Relaxed structures: ScSi2NbO8

In ScSi2NbO8, a fraction x of the Si atoms was replaced by Ge. Every composition used one cell of 12 atoms with 2 of these sites, and the atoms and the lattice relaxed.

ScSi2NbO8 (I-4m2), relaxed in PBEsol (VASP):
{"group": "I-4m2", "cell": {"a": 6.488, "c": 5.916}, "sites": [["Nb", "2a", 0, 0, 0], ["O", "8i", 0, 0.182, 0.31], ["O", "8i", 0, 0.307, 0.927], ["Sc", "2c", 0, 0.5, 0.25], ["Si", "2b", 0, 0, 0.5], ["Si", "2d", 0, 0.5, 0.75]]}

ScSiGeNbO8 (I-4m2), relaxed in PBEsol (VASP):
{"group": "I-4m2", "cell": {"a": 6.545, "c": 6.049}, "sites": [["Ge", "2c", 0, 0.5, 0.25], ["Nb", "2a", 0, 0, 0], ["O", "8i", 0, 0.1808, 0.6873], ["O", "8i", 0, 0.3021, 0.0584], ["Sc", "2d", 0, 0.5, 0.75], ["Si", "2b", 0, 0, 0.5]]}

ScGe2NbO8 (I-4m2), relaxed in LDA (GPAW):
{"group": "I-4m2", "cell": {"a": 6.513, "c": 6.186}, "sites": [["Ge", "2b", 0, 0, 0.5], ["Ge", "2c", 0, 0.5, 0.25], ["Nb", "2a", 0, 0, 0], ["O", "8i", 0, 0.1848, 0.706], ["O", "8i", 0, 0.3031, 0.0579], ["Sc", "2d", 0, 0.5, 0.75]]}
